Computed properties of MgCo5O6 (Cm)

This crystal was derived from MgZn5O6 (Cm; itself made from ZnO by substitution) by replacing Zn by Co.

How was it computed?
The geometry is from PBE (VASP, 520 eV cutoff) under symmetry constraints. Values from the machine-learned potential MACE-MPA-0 follow a separate relaxation.

Computing times, on virtual CPUs of a shared server
Method | k-points | One run
PBE (VASP) | 9×6×9 | 4.2 min on 16 CPUs
MACE-MPA-0 | n/a | under 1 s on 1 CPU
One run is the wall time to compute the 12-atom cell from scratch, at fixed geometry with those k-points, plus any analysis of its bands, orbitals and charges, which differs between methods.

The spins were started parallel, and another order may lie lower.

Where are the atoms?
data_MgCo5O6
_symmetry_space_group_name_H-M 'Cm'
_symmetry_Int_Tables_number 8
_cell_length_a 16.804
_cell_length_b 3.247
_cell_length_c 5.219
_cell_angle_alpha 90
_cell_angle_beta 90.09
_cell_angle_gamma 90
loop_
_atom_site_label
_atom_site_fract_x
_atom_site_fract_y
_atom_site_fract_z
O1 0.5556 0 0.8845
O2 0.111 0 0.3855
O3 0.2216 0 0.8745
O4 0.778 0 0.3725
O5 0.889 0 0.8774
O6 0.4447 0 0.3827
Mg1 0.5565 0 0.5035
Co1 0.1115 0 0.0085
Co2 0.2236 0 0.4953
Co3 0.7773 0 0.9937
Co4 0.8881 0 0.4984
Co5 0.4432 0 0.0053

What is known of its stability?
At 0 K, MACE-MPA-0 finds no imaginary vibration in a supercell of 48 atoms.

What does the calculation predict?
Property | Method and value
Band gap (eV) | PBE gives 0.02
Formation energy (eV/atom) | PBE gives −0.992
Spin moment per atom (μB) | PBE gives 1.25
Volume per atom (Å³) | PBE gives 11.86, MACE-MPA-0 gives 12.36
Bulk modulus (GPa) | MACE-MPA-0 gives 154

The PBE gap is so narrow that the bands may be crossed or inverted.